Relaxed structures: Y2Si

In Y2Si, every Y atom was replaced by Sc or La. Each began in the structure of Y2Si, and the atoms and the lattice relaxed within its symmetry.

Y2Si (Cmcm), relaxed in r2SCAN (our DFT code):
{"group": "Cmcm", "cell": {"a": 4.186, "b": 11.66, "c": 6.423}, "sites": [["Si", "4c", 0, 0.3849, 0.25], ["Y", "4a", 0, 0, 0], ["Y", "4c", 0, 0.2901, 0.75]]}

Y2Si (Cmcm), relaxed in PBEsol (our DFT code):
{"group": "Cmcm", "cell": {"a": 4.191, "b": 11.258, "c": 6.323}, "sites": [["Si", "4c", 0, 0.3848, 0.25], ["Y", "4a", 0, 0, 0], ["Y", "4c", 0, 0.2933, 0.75]]}

Y2Si (Cmcm), relaxed in r2SCAN+SOC (our DFT code):
{"group": "Cmcm", "cell": {"a": 4.185, "b": 11.663, "c": 6.424}, "sites": [["Si", "4c", 0, 0.385, 0.25], ["Y", "4a", 0, 0, 0], ["Y", "4c", 0, 0.29, 0.75]]}

Y2Si (Cmcm), relaxed in OFR2 (VASP):
{"group": "Cmcm", "cell": {"a": 4.162, "b": 11.516, "c": 6.373}, "sites": [["Si", "4c", 0, 0.3851, 0.25], ["Y", "4a", 0, 0, 0], ["Y", "4c", 0, 0.2909, 0.75]]}

Y2Si (Cmcm), relaxed in optB88-vdW (CP2K):
{"group": "Cmcm", "cell": {"a": 4.193, "b": 11.527, "c": 6.381}, "sites": [["Si", "4c", 0, 0.3837, 0.25], ["Y", "4a", 0, 0, 0], ["Y", "4c", 0, 0.2925, 0.75]]}

Sc2Si (Cmcm), relaxed in r2SCAN (our DFT code):
{"group": "Cmcm", "cell": {"a": 4.011, "b": 10.35, "c": 5.936}, "sites": [["Sc", "4a", 0, 0, 0], ["Sc", "4c", 0, 0.2961, 0.75], ["Si", "4c", 0, 0.3852, 0.25]]}

Sc2Si (Cmcm), relaxed in PBEsol (our DFT code):
{"group": "Cmcm", "cell": {"a": 4.015, "b": 10.08, "c": 5.873}, "sites": [["Sc", "4a", 0, 0, 0], ["Sc", "4c", 0, 0.298, 0.75], ["Si", "4c", 0, 0.3855, 0.25]]}

Sc2Si (Cmcm), relaxed in r2SCAN+SOC (our DFT code):
{"group": "Cmcm", "cell": {"a": 4.011, "b": 10.353, "c": 5.934}, "sites": [["Sc", "4a", 0, 0, 0], ["Sc", "4c", 0, 0.296, 0.75], ["Si", "4c", 0, 0.3852, 0.25]]}

Sc2Si (Cmcm), relaxed in OFR2 (VASP):
{"group": "Cmcm", "cell": {"a": 4.0, "b": 10.281, "c": 5.907}, "sites": [["Sc", "4a", 0, 0, 0], ["Sc", "4c", 0, 0.2963, 0.75], ["Si", "4c", 0, 0.3855, 0.25]]}

Sc2Si (Cmcm), relaxed in optB88-vdW (CP2K):
{"group": "Cmcm", "cell": {"a": 4.022, "b": 10.3, "c": 5.904}, "sites": [["Sc", "4a", 0, 0, 0], ["Sc", "4c", 0, 0.2981, 0.75], ["Si", "4c", 0, 0.3833, 0.25]]}

La2Si (Cmcm), relaxed in PBEsol (our DFT code):
{"group": "Cmcm", "cell": {"a": 4.441, "b": 11.908, "c": 6.588}, "sites": [["La", "4a", 0, 0, 0], ["La", "4c", 0, 0.2963, 0.75], ["Si", "4c", 0, 0.379, 0.25]]}

La2Si (Cmcm), relaxed in r2SCAN+SOC (our DFT code):
{"group": "Cmcm", "cell": {"a": 4.448, "b": 12.472, "c": 6.705}, "sites": [["La", "4a", 0, 0, 0], ["La", "4c", 0, 0.2917, 0.75], ["Si", "4c", 0, 0.3785, 0.25]]}

La2Si (Cmcm), relaxed in optB88-vdW (CP2K):
{"group": "Cmcm", "cell": {"a": 4.459, "b": 12.525, "c": 6.714}, "sites": [["La", "4a", 0, 0, 0], ["La", "4c", 0, 0.2921, 0.75], ["Si", "4c", 0, 0.3772, 0.25]]}

Sc2Si (Cmcm), held on the lattice of Y2Si, relaxed in r2SCAN (our DFT code):
{"group": "Cmcm", "cell": {"a": 4.185, "b": 11.66, "c": 6.423}, "sites": [["Sc", "4a", 0, 0, 0], ["Sc", "4c", 0, 0.283, 0.75], ["Si", "4c", 0, 0.3879, 0.25]]}

Sc2Si (Cmcm), held on the lattice of Y2Si, relaxed in PBEsol (our DFT code):
{"group": "Cmcm", "cell": {"a": 4.191, "b": 11.258, "c": 6.323}, "sites": [["Sc", "4a", 0, 0, 0], ["Sc", "4c", 0, 0.2867, 0.75], ["Si", "4c", 0, 0.3895, 0.25]]}

Sc2Si (Cmcm), held on the lattice of Y2Si, relaxed in r2SCAN+SOC (our DFT code):
{"group": "Cmcm", "cell": {"a": 4.185, "b": 11.664, "c": 6.424}, "sites": [["Sc", "4a", 0, 0, 0], ["Sc", "4c", 0, 0.283, 0.75], ["Si", "4c", 0, 0.388, 0.25]]}

Sc2Si (Cmcm), held on the lattice of Y2Si, relaxed in OFR2 (VASP):
{"group": "Cmcm", "cell": {"a": 4.162, "b": 11.516, "c": 6.373}, "sites": [["Sc", "4a", 0, 0, 0], ["Sc", "4c", 0, 0.2852, 0.75], ["Si", "4c", 0, 0.388, 0.25]]}

Sc2Si (Cmcm), held on the lattice of Y2Si, relaxed in optB88-vdW (CP2K):
{"group": "Cmcm", "cell": {"a": 4.193, "b": 11.527, "c": 6.381}, "sites": [["Sc", "4a", 0, 0, 0], ["Sc", "4c", 0, 0.2864, 0.75], ["Si", "4c", 0, 0.3863, 0.25]]}
